Relaxed structures: Pd2GeSi

Films of Pd2GeSi with (100) faces were cut to different thicknesses. Each has the bulk's composition, and bare surfaces. Indices refer to the conventional cell of the ordered crystal (Pmn21). The in-plane lattice was held at the bulk's, and all atoms relaxed.

The (100) surface of Pd2GeSi (Pmn21), 3.5 Å film, relaxed in PBE (Quantum ESPRESSO):
8
Lattice="5.8278 0 0 0 6.2763 0 0 0 14.7415" pbc="T T F"
Ge 2.485 3.138 5.93
Si 0.283 3.138 6.773
Pd 4.277 1.749 6.971
Pd 4.276 4.526 6.974
Pd 1.552 1.388 7.767
Pd 1.551 4.888 7.77
Si 5.545 0 7.969
Ge 3.342 0 8.811
